Relaxed structures: SrCdGeTe4

The outermost plane of Te on both faces of a (100) film of SrCdGeTe4 was replaced by S or Se. The film has 21 atoms in its cell. They relaxed, at the in-plane lattice that an earlier step gave it.

A (100) film of SrCdGeTe4, about 13 Å thick (on the ordered crystal's own axes), relaxed in PBE (VASP):
21
Lattice="8.3962 0 0 0 6.9867 0 0 0 24.3745" pbc="T T F"
Te 6.791 1.494 6.412
Te 1.606 5.493 6.412
Cd 0 3.493 7.697
Ge 0 0 7.84
Sr 4.198 0 8.278
Te 1.439 1.589 9.386
Te 6.957 5.397 9.386
Te 5.738 1.914 10.705
Te 2.659 5.072 10.705
Sr 0 0 12.187
Cd 4.198 0 12.187
Ge 4.198 3.493 12.187
Te 2.659 1.914 13.67
Te 5.738 5.072 13.67
Te 6.957 1.589 14.988
Te 1.439 5.397 14.988
Sr 4.198 0 16.096
Ge 0 0 16.534
Cd 0 3.493 16.678
Te 1.606 1.494 17.963
Te 6.791 5.493 17.963

A (100) film of SrCdGeTe4, about 13 Å thick (on the ordered crystal's own axes), with S for the outermost Te, relaxed in PBE (VASP):
21
Lattice="8.3962 0 0 0 6.9867 0 0 0 24.5379" pbc="T T F"
S 7.044 1.416 6.936
S 1.352 5.571 6.936
Cd 0 3.493 7.847
Ge 0 0 8.042
Sr 4.198 0 8.33
Te 1.507 1.601 9.5
Te 6.889 5.386 9.5
Te 5.723 1.908 10.772
Te 2.674 5.079 10.772
Sr 0 0 12.269
Cd 4.198 0 12.269
Ge 4.198 3.493 12.269
Te 2.674 1.908 13.766
Te 5.723 5.079 13.766
Te 6.889 1.601 15.038
Te 1.507 5.386 15.038
Sr 4.198 0 16.208
Ge 0 0 16.496
Cd 0 3.493 16.691
S 1.352 1.416 17.602
S 7.044 5.571 17.602

A (100) film of SrCdGeTe4, about 13 Å thick (on the ordered crystal's own axes), with Se for the outermost Te, relaxed in PBE (VASP):
21
Lattice="8.3962 0 0 0 6.9867 0 0 0 24.5379" pbc="T T F"
Se 6.934 1.441 6.767
Se 1.462 5.545 6.767
Cd 0 3.493 7.814
Ge 0 0 8.004
Sr 4.198 0 8.327
Te 1.481 1.601 9.487
Te 6.915 5.386 9.487
Te 5.726 1.91 10.776
Te 2.67 5.076 10.776
Sr 0 0 12.269
Cd 4.198 0 12.269
Ge 4.198 3.493 12.269
Te 2.67 1.91 13.762
Te 5.726 5.076 13.762
Te 6.915 1.601 15.051
Te 1.481 5.386 15.051
Sr 4.198 0 16.211
Ge 0 0 16.534
Cd 0 3.493 16.724
Se 1.462 1.441 17.771
Se 6.934 5.545 17.771
